Relaxed structures: MgP2

In MgP2, one P atom in 16 (site 2 of 2) was replaced by Se or Te. All runs used one cell of 24 atoms, in which the atoms and the lattice relaxed.

MgP2 (Pna21), relaxed in vdW-DF2 (VASP):
{"group": "Pna2_1", "cell": {"a": 9.945, "b": 5.455, "c": 5.354}, "sites": [["Mg", "4a", 0.148, 0.1008, 0.9991], ["P", "4a", 0.0048, 0.7294, 0.1467], ["P", "4a", 0.1237, 0.4425, 0.3405]]}

MgP2 (Pna21), relaxed in r2SCAN+D3(BJ)-ATM (our DFT code):
{"group": "Pna2_1", "cell": {"a": 9.806, "b": 5.347, "c": 5.219}, "sites": [["Mg", "4a", 0.1483, 0.1025, 0.0002], ["P", "4a", 0.0048, 0.7285, 0.1431], ["P", "4a", 0.1223, 0.4469, 0.3431]]}

Se substituting for P (site 2 of 2) in MgP2 (Pna21), 1 in 16, relaxed in r2SCAN (our DFT code):
24
Lattice="0.024 5.335 5.2705 -0.0067 -5.3848 5.3211 9.8738 0.0282 0.0162" pbc="T T T"
P 3.72 0.333 0.85
P 9.864 -1.421 1.931
P 4.865 -1.197 1.889
Mg 8.442 0.586 2.706
Mg 3.551 2.174 2.678
P 1.208 -2.451 3.477
P 6.16 -0.3 3.45
Se 1.161 2.909 3.499
P 0.034 -3.953 4.523
P 5.035 1.208 4.538
P 4.955 -4.132 4.568
P 9.802 1.252 4.787
Mg 6.421 -2.138 5.277
Mg 1.598 -0.638 5.254
Mg 6.41 3.242 5.296
Mg 1.489 4.807 5.313
P 8.666 -2.987 6.128
P 3.793 0.279 6.122
P 8.644 2.437 6.214
P 9.759 -1.322 6.938
P 4.944 -1.231 7.182
Mg 8.377 0.561 7.947
Mg 3.505 2.105 7.93
P 6.145 -0.306 8.801

Se substituting for P (site 2 of 2) in MgP2 (Pna21), 1 in 16, relaxed in PBEsol (our DFT code):
24
Lattice="0.0308 5.3056 5.2359 -0.016 -5.3482 5.2792 9.8937 0.0428 0.0138" pbc="T T T"
P 3.725 0.345 0.829
P 9.882 -1.384 1.909
P 4.863 -1.185 1.872
Mg 8.448 0.609 2.683
Mg 3.536 2.174 2.652
P 1.199 -2.441 3.448
P 6.167 -0.275 3.408
Se 1.122 2.859 3.458
P 4.969 -4.077 4.534
P 0.028 -3.936 4.502
P 5.047 1.232 4.498
P 9.802 1.214 4.781
Mg 6.449 -2.093 5.228
Mg 1.639 -0.647 5.212
Mg 6.436 3.243 5.262
Mg 1.516 4.76 5.262
P 8.684 -2.934 6.085
P 3.807 0.297 6.071
P 8.66 2.439 6.181
P 9.808 -1.286 6.905
P 4.952 -1.218 7.126
Mg 8.385 0.577 7.906
Mg 3.503 2.102 7.877
P 6.155 -0.288 8.733

Se substituting for P (site 2 of 2) in MgP2 (Pna21), 1 in 16, relaxed in vdW-DF2 (VASP) (doubtful: the result may have an error that comes from the set-up or the analysis):
24
Lattice="0.0244 5.44 5.3928 0.0189 -5.4832 5.4368 10.0053 0.0052 0.0405" pbc="T T T"
P 3.77 0.346 0.932
P 4.957 -1.247 1.94
P 9.987 -1.46 1.991
Mg 8.564 0.58 2.79
Mg 3.656 2.191 2.79
P 1.254 -2.476 3.559
P 6.282 -0.352 3.58
Se 1.311 3.027 3.662
P 0.053 -4.051 4.578
P 5.016 -4.221 4.661
P 5.134 1.212 4.663
P 9.994 1.319 4.839
Mg 6.494 -2.225 5.416
Mg 1.592 -0.646 5.384
Mg 6.51 3.294 5.436
Mg 1.523 4.94 5.494
P 8.754 -3.11 6.259
P 3.828 0.276 6.288
P 8.766 2.456 6.367
P 9.778 -1.342 6.997
P 5.025 -1.277 7.346
Mg 8.489 0.555 8.131
Mg 3.56 2.134 8.115
P 6.25 -0.334 9.026

Se substituting for P (site 2 of 2) in MgP2 (Pna21), 1 in 16, relaxed in r2SCAN+D3(BJ)-ATM (our DFT code):
24
Lattice="0.0274 5.3056 5.2463 -0.0088 -5.3545 5.2962 9.8352 0.0332 0.0173" pbc="T T T"
P 3.699 0.334 0.842
P 9.83 -1.399 1.927
P 4.842 -1.192 1.88
Mg 8.408 0.596 2.693
Mg 3.533 2.162 2.665
P 6.141 -0.294 3.428
P 1.205 -2.444 3.462
Se 1.154 2.879 3.484
P 4.934 -4.099 4.549
P 0.03 -3.938 4.506
P 5.02 1.21 4.515
P 9.755 1.235 4.779
Mg 6.4 -2.117 5.25
Mg 1.604 -0.64 5.227
Mg 6.39 3.233 5.27
Mg 1.489 4.772 5.282
P 8.629 -2.959 6.104
P 3.779 0.28 6.09
P 8.608 2.437 6.192
P 9.73 -1.302 6.912
P 4.925 -1.226 7.15
Mg 8.342 0.568 7.914
Mg 3.491 2.092 7.892
P 6.125 -0.299 8.76

Se substituting for P (site 2 of 2) in MgP2 (Pna21), 1 in 16, relaxed in HSE06 (VASP):
24
Lattice="0.0242 5.3287 5.2472 -0.0033 -5.3824 5.3016 9.8525 0.0252 0.0195" pbc="T T T"
P 3.721 0.334 0.849
P 9.837 -1.433 1.921
P 4.859 -1.193 1.883
Mg 8.425 0.576 2.694
Mg 3.532 2.18 2.668
P 6.14 -0.304 3.441
P 1.196 -2.442 3.463
Se 1.122 2.912 3.477
P 0.035 -3.942 4.511
P 5.019 1.202 4.517
P 4.948 -4.139 4.552
P 9.796 1.24 4.766
Mg 1.608 -0.64 5.229
Mg 6.415 -2.143 5.259
Mg 6.402 3.228 5.278
Mg 1.484 4.811 5.291
P 8.659 -2.983 6.111
P 3.794 0.28 6.101
P 8.636 2.411 6.189
P 9.76 -1.324 6.92
P 4.937 -1.229 7.153
Mg 8.365 0.547 7.924
Mg 3.494 2.105 7.903
P 6.13 -0.32 8.77

Te substituting for P (site 2 of 2) in MgP2 (Pna21), 1 in 16, relaxed in r2SCAN (our DFT code):
24
Lattice="0.0058 5.3278 5.3015 -0.0025 -5.3942 5.3684 9.9684 0.0075 0.0029" pbc="T T T"
P 3.794 0.325 0.827
P 4.907 -1.218 1.878
P 9.961 -1.436 1.965
Mg 3.735 2.133 2.646
Mg 8.511 0.578 2.714
P 6.217 -0.333 3.437
P 1.219 -2.447 3.521
Te 1.165 2.862 3.496
P 5.008 -4.161 4.568
P 0.034 -3.947 4.57
P 5.119 1.172 4.561
P 9.736 1.108 4.921
Mg 6.483 -2.158 5.264
Mg 1.608 -0.628 5.307
Mg 6.461 3.225 5.329
Mg 1.484 4.891 5.447
P 8.709 -3.015 6.131
P 3.851 0.257 6.141
P 8.675 2.426 6.313
P 9.78 -1.31 6.916
P 5.032 -1.242 7.189
Mg 8.429 0.541 8.027
Mg 3.51 2.08 7.972
P 6.198 -0.34 8.852

Te substituting for P (site 2 of 2) in MgP2 (Pna21), 1 in 16, relaxed in PBEsol (our DFT code):
24
Lattice="0.0173 5.2772 5.2706 -0.0054 -5.3424 5.3365 9.9913 0.0208 0.0111" pbc="T T T"
P 3.796 0.335 0.816
P -0.002 -1.415 1.949
P 4.913 -1.2 1.873
Mg 3.706 2.126 2.645
Mg 8.538 0.615 2.703
P 6.24 -0.3 3.398
P 1.218 -2.432 3.495
Te 1.102 2.764 3.468
P 5.02 -4.092 4.549
P 5.143 1.195 4.533
P 0.04 -3.926 4.553
P 9.723 1.03 4.961
Mg 6.518 -2.105 5.221
Mg 1.676 -0.634 5.261
Mg 6.499 3.219 5.31
Mg 1.522 4.804 5.393
P 8.735 -2.951 6.09
P 3.884 0.271 6.104
P 8.696 2.421 6.306
P 9.832 -1.251 6.866
P 5.051 -1.236 7.15
Mg 3.521 2.067 7.932
Mg 8.445 0.55 8.013
P 6.213 -0.325 8.802

Te substituting for P (site 2 of 2) in MgP2 (Pna21), 1 in 16, relaxed in vdW-DF2 (VASP):
24
Lattice="0.0007 5.4487 5.4208 -0.0024 -5.5016 5.4742 10.0859 0.0028 -0.0018" pbc="T T T"
P 3.838 0.352 0.881
P 4.972 -1.265 1.909
P 10.059 -1.464 1.978
Mg 3.821 2.182 2.705
Mg 8.593 0.562 2.775
P 6.304 -0.376 3.545
P 1.246 -2.473 3.597
Te 1.275 3.03 3.59
P 5.064 -4.249 4.638
P 0.029 -4.034 4.644
P 5.176 1.195 4.65
P 9.885 1.192 4.941
Mg 6.545 -2.231 5.386
Mg 1.578 -0.632 5.419
Mg 6.526 3.284 5.448
Mg 1.503 5.044 5.603
P 8.784 -3.111 6.27
P 3.856 0.272 6.285
P 8.761 2.451 6.436
P 9.841 -1.332 7.019
P 5.093 -1.27 7.32
Mg 3.542 2.126 8.139
Mg 8.525 0.555 8.19
P 6.284 -0.358 9.05

Te substituting for P (site 2 of 2) in MgP2 (Pna21), 1 in 16, relaxed in r2SCAN+D3(BJ)-ATM (our DFT code):
24
Lattice="0.0103 5.2919 5.2782 -0.0023 -5.3598 5.3468 9.9298 0.0115 0.0074" pbc="T T T"
P 3.773 0.328 0.821
P 4.883 -1.211 1.871
P 0.002 -1.424 1.96
Mg 3.715 2.12 2.639
Mg 8.483 0.59 2.708
P 6.2 -0.325 3.413
P 1.219 -2.438 3.509
Te 1.152 2.82 3.478
P 5.107 1.173 4.542
P 4.988 -4.124 4.551
P 0.033 -3.931 4.555
P 9.679 1.079 4.931
Mg 6.464 -2.135 5.235
Mg 1.617 -0.627 5.282
Mg 6.443 3.214 5.308
Mg 1.489 4.844 5.413
P 8.672 -2.988 6.109
P 3.842 0.255 6.114
P 8.638 2.426 6.302
P 9.751 -1.29 6.892
P 5.02 -1.24 7.16
Mg 3.499 2.063 7.937
Mg 8.397 0.545 8.001
P 6.181 -0.335 8.816

Te substituting for P (site 2 of 2) in MgP2 (Pna21), 1 in 16, relaxed in HSE06 (VASP):
24
Lattice="0.0096 5.3287 5.2785 0.0035 -5.3958 5.3458 9.9407 0.0055 0.0121" pbc="T T T"
P 3.795 0.328 0.841
P 4.904 -1.215 1.882
P 9.924 -1.453 1.955
Mg 3.71 2.145 2.649
Mg 8.491 0.564 2.703
P 6.198 -0.335 3.438
P 1.206 -2.439 3.502
Te 1.128 2.894 3.48
P 5.099 1.167 4.548
P 4.995 -4.172 4.556
P 0.039 -3.941 4.553
P 9.746 1.109 4.886
Mg 6.473 -2.169 5.251
Mg 1.622 -0.632 5.273
Mg 6.453 3.214 5.315
Mg 1.487 4.907 5.432
P 8.699 -3.019 6.115
P 3.85 0.259 6.127
P 8.67 2.398 6.282
P 9.766 -1.304 6.878
P 5.023 -1.24 7.166
Mg 3.501 2.085 7.946
Mg 8.416 0.53 8.005
P 6.181 -0.35 8.824
